Relaxed structures: In4Al2As3Sb3

One point defect at a time was put into In4Al2As3Sb3: Sb-on-Al antisite (next to 3 As and 1 Sb); As vacancy (site 2 of 3); Sb vacancy (next to 4 In). The perfect cell has 24 atoms. Its lattice was held, and the atoms relaxed.

In4Al2As3Sb3 (P1), relaxed in PBE (GPAW):
24
Lattice="2.5569 -4.4218 -7.1963 2.5569 4.4218 -7.1963 8.9444 -2.2109 7.1947" pbc="T T T"
In 5.136 0.001 -11.759
In 3.978 -2.213 -7.964
In 7.727 0 -8.004
In 3.978 2.209 -7.964
As 6.496 -2.211 -7.039
As 6.496 2.211 -7.039
In 2.579 0.001 -4.563
In 10.086 -4.423 -4.509
Al 6.514 -2.21 -4.533
In 10.086 -0.001 -4.509
Al 6.514 2.212 -4.533
Sb 5.251 -4.42 -3.665
Sb 5.251 0.002 -3.665
Sb 12.75 -4.421 -3.551
As 8.806 -2.212 -3.561
Sb 12.75 0.001 -3.551
As 8.806 2.21 -3.561
Al 8.758 -2.21 -1.002
Al 8.758 2.211 -1.002
In 5.17 0 -0.808
As 7.749 -4.421 -0.064
Sb 11.321 -2.212 -0.133
As 7.749 0.001 -0.064
Sb 11.321 2.209 -0.133

A neutral Sb-on-Al antisite (next to 3 As and 1 Sb) in In4Al2As3Sb3 (P1), 24-atom cell, relaxed in PBE (GPAW):
24
Lattice="2.5569 -4.4218 -7.1963 2.5569 4.4218 -7.1963 8.9444 -2.2109 7.1947" pbc="T T T"
In 5.175 0.001 -11.738
Sb 3.838 2.204 -10.738
In 3.923 -2.261 -7.987
In 7.689 -0.039 -8.001
In 4.031 2.262 -7.963
As 10.223 -0.221 -7.165
As 6.415 -2.214 -7.077
Al 6.488 -2.209 -4.589
In 10.116 -4.442 -4.495
In 2.593 0.003 -4.522
In 10.125 0.015 -4.474
Al 6.54 2.213 -4.54
As 8.835 -2.212 -3.77
Sb 5.29 -4.422 -3.657
Sb 5.281 0.005 -3.669
Sb 12.763 -4.409 -3.563
As 8.824 2.211 -3.553
Sb 8.659 -2.218 -1.013
Al 8.768 2.207 -1.004
In 5.141 0.038 -0.814
Sb 11.417 -2.186 -0.102
Sb 11.301 2.187 -0.103
As 7.669 0.214 0.016
As 3.986 -2.205 0.155

A neutral As vacancy (site 2 of 3) in In4Al2As3Sb3 (P1), 24-atom cell, spin-polarized, relaxed in PBE (GPAW):
23
Lattice="2.5569 -4.4218 -7.1963 2.5569 4.4218 -7.1963 8.9444 -2.2109 7.1947" pbc="T T T"
In 5.084 -0.106 -11.752
Sb 3.864 2.186 -10.781
Al 11.589 -1.668 -8.475
In 3.967 -2.146 -8.039
In 7.614 -0.003 -7.993
In 3.99 2.204 -8.012
As 6.475 -2.22 -6.971
As 6.466 2.206 -6.956
Al 6.422 -2.153 -4.46
Al 6.435 2.138 -4.453
In 10.121 -0.013 -4.399
In 2.591 0.097 -4.358
Sb 12.446 -4.41 -3.651
As 8.799 -2.275 -3.651
As 8.798 2.248 -3.672
Sb 5.208 -4.439 -3.649
Sb 5.267 -0.001 -3.337
Al 9.095 -2.777 -1.257
In 5.439 0.013 -0.371
As 7.672 -4.41 -0.039
Sb 11.342 -2.168 0.01
In 7.296 -0.009 2.109
Sb 8.805 -2.191 7.048

A neutral Sb vacancy (next to 4 In) in In4Al2As3Sb3 (P1), 24-atom cell, relaxed in PBE (GPAW):
23
Lattice="2.5569 -4.4218 -7.1963 2.5569 4.4218 -7.1963 8.9444 -2.2109 7.1947" pbc="T T T"
In 4.892 0.577 -11.541
In 4.039 -2.216 -8.236
In 7.735 -0.032 -8.035
In 3.922 2.196 -7.491
As 6.493 -2.216 -7.052
In 9.924 0.035 -4.665
Al 6.54 -2.193 -4.528
Al 6.452 2.201 -4.52
In 2.275 -0.628 -4.36
Sb 1.527 2.199 -3.839
Sb 5.18 -4.38 -3.7
Sb 5.124 -0.038 -3.724
As 8.888 -2.231 -3.589
As 8.821 2.262 -3.561
Al 8.834 -2.155 -1.034
Al 8.831 2.166 -1.008
In 5.191 0.033 -0.867
As 7.82 -4.409 -0.151
Sb 11.348 -2.338 -0.052
As 7.765 -0.001 -0.083
Sb 11.361 -6.523 -0.045
As 3.994 -2.206 0.163
In 7.708 -0.003 2.694
